Relaxed structures: BiInSe2Te

Biaxial strain was applied to a sheet of BiInSe2Te in its plane. Positive strain is tensile. Only the atoms relaxed in the strained cells.

A sheet of BiInSe2Te, -1% biaxial strain in its plane, relaxed in PBEsol (Quantum ESPRESSO):
5
Lattice="4.0725 0 0 -2.0363 3.5269 0 0 0 20.3033" pbc="T T F"
Se 2.036 1.176 6.701
In 0 2.351 7.993
Te 0 0 9.979
Bi 2.036 1.176 12.152
Se 0 2.351 13.73

A sheet of BiInSe2Te, -0.5% biaxial strain in its plane, relaxed in PBEsol (Quantum ESPRESSO):
5
Lattice="4.0931 0 0 -2.0465 3.5447 0 0 0 20.3033" pbc="T T F"
Se 2.047 1.182 6.719
In 0 2.363 8.001
Te 0 0 9.982
Bi 2.047 1.182 12.144
Se 0 2.363 13.71

A sheet of BiInSe2Te, +0.5% biaxial strain in its plane, relaxed in PBEsol (Quantum ESPRESSO):
5
Lattice="4.1342 0 0 -2.0671 3.5803 0 0 0 20.3033" pbc="T T F"
Se 2.067 1.193 6.754
In 0 2.387 8.017
Te 0 0 9.986
Bi 2.067 1.193 12.128
Se 0 2.387 13.67

A sheet of BiInSe2Te, +1% biaxial strain in its plane, relaxed in PBEsol (Quantum ESPRESSO):
5
Lattice="4.1548 0 0 -2.0774 3.5982 0 0 0 20.3033" pbc="T T F"
Se 2.077 1.199 6.772
In 0 2.399 8.026
Te 0 0 9.989
Bi 2.077 1.199 12.12
Se 0 2.399 13.649
